Relaxed structures: TaWN2

In TaWN2, one Ta atom in 8 was replaced by Ti, Sb or Hf. All runs used one cell of 32 atoms, in which the atoms and the lattice relaxed.

TaWN2 (Pmm2), relaxed in PBEsol:
{"group": "Pmm2", "cell": {"a": 2.862, "b": 2.888, "c": 4.996}, "sites": [["N", "1a", 0, 0, 0.6683], ["N", "1b", 0, 0.5, 0.1644], ["Ta", "1d", 0.5, 0.5, 0.4991], ["W", "1c", 0.5, 0, 0.0015]]}

Ti substituting for Ta in TaWN2 (Pmm2), 1 in 8, relaxed in PBEsol:
{"group": "Fmm2", "cell": {"a": 11.386, "b": 11.541, "c": 9.981}, "sites": [["N", "8d", 0.1242, 0, 0.6668], ["N", "8d", 0.125, 0, 0.1678], ["N", "16e", 0.1244, 0.1246, 0.4157], ["N", "16e", 0.1247, 0.2497, 0.6677], ["N", "16e", 0.1253, 0.1248, 0.9157], ["Ta", "4a", 0, 0, 0.0005], ["Ta", "8b", 0.25, 0.25, 0], ["Ta", "8c", 0, 0.2491, 0.5001], ["Ta", "8d", 0.2477, 0, 0.5004], ["Ti", "4a", 0, 0, 0.5004], ["W", "8c", 0, 0.1242, 0.7489], ["W", "8c", 0, 0.1245, 0.2507], ["W", "16e", 0.2499, 0.1249, 0.2499]]}

Sb substituting for Ta in TaWN2 (Pmm2), 1 in 8, relaxed in PBEsol:
{"group": "Fmm2", "cell": {"a": 11.552, "b": 11.628, "c": 10.071}, "sites": [["N", "8d", 0.1208, 0, 0.167], ["N", "8d", 0.1407, 0, 0.676], ["N", "16e", 0.1237, 0.1258, 0.9176], ["N", "16e", 0.1243, 0.2493, 0.1666], ["N", "16e", 0.1361, 0.1304, 0.409], ["Sb", "4a", 0, 0, 0.5077], ["Ta", "4a", 0, 0, 0.9985], ["Ta", "8b", 0.25, 0.25, 0.4987], ["Ta", "8c", 0, 0.2483, 0.0019], ["Ta", "8d", 0.2478, 0, 0.9995], ["W", "8c", 0, 0.1255, 0.2464], ["W", "8c", 0, 0.1309, 0.7548], ["W", "16e", 0.2496, 0.1274, 0.7498]]}

Hf substituting for Ta in TaWN2 (Pmm2), 1 in 8, relaxed in PBEsol:
{"group": "Fmm2", "cell": {"a": 11.442, "b": 11.586, "c": 10.017}, "sites": [["Hf", "4a", 0, 0, 0.5002], ["N", "8d", 0.1246, 0, 0.1678], ["N", "8d", 0.127, 0, 0.6696], ["N", "16e", 0.1252, 0.25, 0.6674], ["N", "16e", 0.1253, 0.1248, 0.9158], ["N", "16e", 0.1266, 0.1265, 0.4146], ["Ta", "4a", 0, 0, 0.0004], ["Ta", "8b", 0.25, 0.25, 0.0002], ["Ta", "8c", 0, 0.2488, 0.0004], ["Ta", "8d", 0.2499, 0, 0.0007], ["W", "8c", 0, 0.1257, 0.2481], ["W", "8c", 0, 0.1258, 0.7511], ["W", "16e", 0.2499, 0.1254, 0.2498]]}
